Relaxed structures: WMoSi4

One point defect at a time was put into WMoSi4: Mo vacancy; W-on-Mo antisite. The perfect cell has 36 atoms. Its lattice was held, and the atoms relaxed.

A neutral W-on-Mo antisite in WMoSi4 (Cmmm), 36-atom cell, relaxed in PBEsol (VASP):
{"group": "Cmmm", "cell": {"a": 7.822, "b": 13.566, "c": 9.048}, "sites": [["Mo", "2d", 0, 0, 0.5], ["Mo", "4i", 0, 0.3332, 0], ["Mo", "4j", 0, 0.3334, 0.5], ["Si", "4g", 0.1652, 0.5, 0], ["Si", "4h", 0.1652, 0.5, 0.5], ["Si", "8o", 0.1652, 0, 0.2504], ["Si", "8p", 0.1654, 0.1668, 0], ["Si", "8q", 0.1652, 0.1668, 0.5], ["Si", "16r", 0.165, 0.3333, 0.2501], ["W", "2a", 0, 0, 0], ["W", "4l", 0, 0.5, 0.25], ["W", "8n", 0, 0.1668, 0.2502]]}
